Relaxed structures: K2BaThS4

One point defect at a time was put into K2BaThS4: Ba vacancy; Ba interstitial; Kr interstitial. The perfect cell has 32 atoms. Its lattice was held, and the atoms relaxed.

K2BaThS4 (P2/m), relaxed in r2SCAN:
{"group": "P2/m", "cell": {"a": 7.7, "b": 4.341, "c": 7.735, "beta": 109.01}, "sites": [["Ba", "1f", 0, 0.5, 0.5], ["K", "1a", 0, 0, 0], ["K", "1e", 0.5, 0.5, 0], ["S", "2m", 0.2745, 0, 0.7137], ["S", "2n", 0.288, 0.5, 0.291], ["Th", "1g", 0.5, 0, 0.5]]}

K2BaThS4 (P2/m), relaxed in PBEsol:
{"group": "P2/m", "cell": {"a": 7.611, "b": 4.293, "c": 7.644, "beta": 109.03}, "sites": [["Ba", "1f", 0, 0.5, 0.5], ["K", "1a", 0, 0, 0], ["K", "1e", 0.5, 0.5, 0], ["S", "2m", 0.2733, 0, 0.7136], ["S", "2n", 0.2883, 0.5, 0.2921], ["Th", "1g", 0.5, 0, 0.5]]}

K2BaThS4 (P2/m), relaxed in r2SCAN+rVV10:
{"group": "P2/m", "cell": {"a": 7.662, "b": 4.32, "c": 7.662, "beta": 109.01}, "sites": [["Ba", "1f", 0, 0.5, 0.5], ["K", "1a", 0, 0, 0], ["K", "1e", 0.5, 0.5, 0], ["S", "2m", 0.2742, 0, 0.716], ["S", "2n", 0.287, 0.5, 0.2891], ["Th", "1g", 0.5, 0, 0.5]]}

A neutral Ba vacancy in K2BaThS4 (P2/m), 32-atom cell, spin-polarized, relaxed in r2SCAN:
{"group": "C2/m", "cell": {"a": 15.401, "b": 17.362, "c": 8.962, "beta": 125.31}, "sites": [["Ba", "2c", 0, 0, 0.5], ["Ba", "4h", 0, 0.2548, 0.5], ["K", "2a", 0, 0, 0], ["K", "2b", 0, 0.5, 0], ["K", "4g", 0, 0.2463, 0], ["K", "8j", 0.2376, 0.3794, 0.9822], ["S", "4i", 0.2478, 0, 0.7114], ["S", "4i", 0.2484, 0.5, 0.7003], ["S", "8j", 0.0289, 0.126, 0.2868], ["S", "8j", 0.0316, 0.3742, 0.2789], ["S", "8j", 0.2487, 0.2505, 0.7086], ["Th", "8j", 0.2489, 0.1243, 0.5009]]}

A neutral Ba vacancy in K2BaThS4 (P2/m), 32-atom cell, spin-polarized, relaxed in PBEsol:
{"group": "C2/m", "cell": {"a": 15.221, "b": 17.172, "c": 8.855, "beta": 125.31}, "sites": [["Ba", "2c", 0, 0, 0.5], ["Ba", "4h", 0, 0.2555, 0.5], ["K", "2a", 0, 0, 0], ["K", "2b", 0, 0.5, 0], ["K", "4g", 0, 0.2457, 0], ["K", "8j", 0.2368, 0.3794, 0.9811], ["S", "4i", 0.2478, 0, 0.7113], ["S", "4i", 0.2499, 0, 0.2989], ["S", "8j", 0.0282, 0.1262, 0.2883], ["S", "8j", 0.0314, 0.3728, 0.2774], ["S", "8j", 0.2477, 0.2511, 0.7069], ["Th", "8j", 0.25, 0.1243, 0.5023]]}

A neutral Ba vacancy in K2BaThS4 (P2/m), 32-atom cell, spin-polarized, relaxed in r2SCAN+rVV10:
{"group": "C2/m", "cell": {"a": 15.325, "b": 17.281, "c": 8.898, "beta": 125.49}, "sites": [["Ba", "2c", 0, 0, 0.5], ["Ba", "4h", 0, 0.2548, 0.5], ["K", "2a", 0, 0, 0], ["K", "2b", 0, 0.5, 0], ["K", "4g", 0, 0.2474, 0], ["K", "8j", 0.2392, 0.3793, 0.9842], ["S", "4i", 0.248, 0.5, 0.7024], ["S", "4i", 0.2482, 0, 0.7122], ["S", "8j", 0.0273, 0.126, 0.2839], ["S", "8j", 0.0302, 0.3752, 0.2786], ["S", "8j", 0.2493, 0.2502, 0.7106], ["Th", "8j", 0.2488, 0.1242, 0.4999]]}

A neutral Ba interstitial in K2BaThS4 (P2/m), 32-atom cell, spin-polarized, relaxed in r2SCAN:
33
Lattice="5.1735 0 7.3185 -7.7003 8.6812 -0.0075 -7.7003 -8.6812 -0.0075" pbc="T T T"
K -6.86 -4.33 0.019
S -2.658 -4.191 1.905
S -6.096 -6.481 2.016
S -6.099 -1.976 1.951
S -10.361 0.113 2.022
S -2.672 0.134 1.981
S -6.114 2.343 2.073
S -6.101 6.616 2.101
S -2.692 4.458 2.217
Th -4.974 -4.226 3.435
Ba -8.793 -2.027 3.628
Ba -1.144 -2.045 3.598
Th -12.649 0.145 3.587
Th -5 0.141 3.594
Ba -8.848 2.327 3.575
Ba -1.1 2.27 3.649
Th -4.991 4.459 3.641
S -3.849 -6.437 5.133
S -3.868 -1.942 5.085
S -3.862 2.291 5.141
S -7.175 -4.208 5.2
S 0.432 0.075 5.213
S -7.293 0.19 5.151
S -7.251 4.494 5.242
S -3.85 6.632 5.191
K -4.596 -4.149 6.818
K -10.087 0.15 7.248
K -6.176 2.232 7.248
Ba 1.512 -1.998 7.259
K -6.448 -1.777 7.278
K -2.495 0.135 7.268
K 1.28 2.129 7.293
K -2.333 4.455 7.257

A neutral Ba interstitial in K2BaThS4 (P2/m), 32-atom cell, spin-polarized, relaxed in PBEsol (doubtful):
33
Lattice="5.112 0 7.23 -7.6106 8.5862 -0.006 -7.6106 -8.5862 -0.006" pbc="T T T"
S -2.635 -4.143 1.887
S -6.017 -1.992 1.936
S -6.021 -6.378 2.005
S -10.232 0.113 2.004
S -2.643 0.127 1.957
S -6.043 2.31 2.047
S -6.034 6.554 2.077
S -2.638 4.407 2.219
Th -4.915 -4.181 3.412
Ba -1.124 -2.026 3.546
Th -12.499 0.128 3.548
Th -4.939 0.151 3.548
Ba -8.739 2.307 3.525
Ba -8.691 -1.999 3.592
Ba -1.088 2.235 3.61
Th -4.93 4.413 3.601
S -3.819 -1.96 5.004
S -3.803 -6.327 5.061
S -7.103 -4.163 5.137
S 0.432 0.061 5.145
S -7.21 0.2 5.082
S -3.809 2.253 5.079
S -3.802 6.568 5.134
S -7.167 4.449 5.178
K -4.579 -4.096 6.763
K -1.682 -4.282 7.221
Ba 1.497 -1.981 7.168
K -6.394 -1.733 7.189
K -2.459 0.115 7.177
K -9.982 0.161 7.167
K 1.252 2.088 7.203
K -6.1 2.213 7.161
K -2.307 4.407 7.169

A neutral Ba interstitial in K2BaThS4 (P2/m), 32-atom cell, spin-polarized, relaxed in r2SCAN+rVV10:
33
Lattice="5.1535 0 7.2533 -7.6623 8.6406 -0.0132 -7.6623 -8.6406 -0.0132" pbc="T T T"
K -6.867 -4.299 0
S -2.636 -4.177 1.874
S -6.072 -1.971 1.924
S -6.068 -6.442 1.977
S -10.299 0.113 1.979
S -2.649 0.138 1.954
S -6.083 2.328 2.033
S -6.073 6.584 2.057
S -2.664 4.438 2.201
Th -4.944 -4.208 3.4
Th -12.584 0.143 3.538
Ba -8.801 2.316 3.533
Ba -8.746 -2.012 3.593
Ba -1.135 -2.039 3.56
Th -4.971 0.143 3.562
Ba -1.09 2.258 3.618
Th -4.966 4.437 3.602
S -3.822 -6.412 5.096
S -3.836 -1.934 5.052
S -7.26 0.193 5.114
S -3.837 2.282 5.107
S -3.822 6.603 5.146
S -7.147 -4.188 5.157
S 0.427 0.075 5.17
S -7.22 4.468 5.195
K -4.586 -4.135 6.752
Ba 1.507 -1.989 7.191
K -6.396 -1.778 7.201
K -10.028 0.145 7.172
K -2.464 0.139 7.197
K 1.291 2.121 7.223
K -6.147 2.226 7.176
K -2.314 4.434 7.18

A neutral Kr interstitial in K2BaThS4 (P2/m), 32-atom cell, relaxed in r2SCAN:
33
Lattice="5.1735 0 7.3185 -7.7003 8.6812 -0.0075 -7.7003 -8.6812 -0.0075" pbc="T T T"
K -3.615 -2.17 0.005
K -8.033 -4.744 0.121
K -8.033 0.403 0.121
S -10.477 0.014 2.034
S -2.777 4.327 2.042
S -6.193 6.511 2.039
S -6.213 -6.509 2.089
S -2.83 -4.36 2.085
S -2.83 0.019 2.085
S -6.213 2.169 2.089
S -6.19 -2.17 2.386
Ba -1.242 -2.17 3.543
Th -12.774 -0.004 3.568
Th -5.073 4.345 3.576
Th -5.116 -4.346 3.685
Ba -8.941 -2.17 3.672
Th -5.116 0.006 3.685
Ba -8.943 2.188 3.663
Ba -1.243 2.153 3.67
S -4.11 -2.17 5.118
S 0.414 0.033 5.106
S -7.287 4.307 5.098
S -3.969 6.511 5.128
S -3.992 -6.563 5.17
S -3.992 2.223 5.17
S -7.406 -4.375 5.251
S -7.406 0.034 5.251
Kr -1.408 -2.17 6.716
K -10.154 -0.031 7.25
K -6.356 -2.17 7.282
K 1.3 2.109 7.29
K -6.401 2.231 7.283
K -2.454 4.371 7.257

A neutral Kr interstitial in K2BaThS4 (P2/m), 32-atom cell, relaxed in PBEsol:
33
Lattice="5.112 0 7.23 -7.6106 8.5862 -0.006 -7.6106 -8.5862 -0.006" pbc="T T T"
K -3.564 -2.147 0.007
K -7.935 -4.704 0.119
K -7.935 0.411 0.119
S -10.349 0.015 2.014
S -2.738 4.278 2.02
S -6.125 6.44 2.023
S -6.143 -6.441 2.076
S -2.787 -4.316 2.06
S -2.787 0.023 2.06
S -6.143 2.147 2.076
S -6.12 -2.147 2.357
Ba -1.23 -2.147 3.506
Th -12.627 -0.008 3.528
Th -5.017 4.301 3.534
Th -5.053 -4.302 3.639
Ba -8.835 -2.147 3.622
Th -5.053 0.009 3.639
Ba -1.229 2.131 3.63
Ba -8.84 2.162 3.624
S -4.053 -2.147 5.048
S 0.392 0.032 5.049
S -7.219 4.261 5.043
S -3.95 -6.495 5.101
S -3.95 2.202 5.101
S -3.922 6.44 5.059
S -7.326 -4.322 5.186
S -7.326 0.029 5.186
Kr -1.395 -2.147 6.638
K -6.277 -2.147 7.196
K -10.039 -0.035 7.166
K 1.279 2.088 7.202
K -6.331 2.206 7.196
K -2.429 4.328 7.172

A neutral Kr interstitial in K2BaThS4 (P2/m), 32-atom cell, relaxed in r2SCAN+rVV10:
33
Lattice="5.1535 0 7.2533 -7.6623 8.6406 -0.0132 -7.6623 -8.6406 -0.0132" pbc="T T T"
K -3.611 -2.16 0.005
K -7.97 -4.722 0.105
K -7.97 0.401 0.105
S -2.805 -4.344 2.046
S -10.418 0.01 1.992
S -2.805 0.024 2.046
S -2.756 4.31 2.006
S -6.167 6.48 2.001
S -6.182 -6.481 2.052
S -6.182 2.16 2.052
S -6.155 -2.16 2.354
Ba -1.235 -2.16 3.503
Th -12.71 -0.007 3.524
Th -5.047 4.328 3.538
Th -5.086 -4.33 3.648
Ba -8.894 -2.16 3.63
Th -5.086 0.01 3.648
Ba -1.234 2.147 3.634
Ba -8.896 2.173 3.621
S -3.967 -6.538 5.13
S -4.084 -2.16 5.078
S 0.405 0.037 5.075
S -3.967 2.218 5.13
S -7.257 4.283 5.062
S -3.946 6.48 5.092
S -7.372 -4.353 5.212
S -7.372 0.033 5.212
Kr -1.4 -2.16 6.649
K -6.319 -2.16 7.209
K -10.115 -0.03 7.179
K 1.303 2.106 7.223
K -6.359 2.214 7.21
K -2.453 4.35 7.193
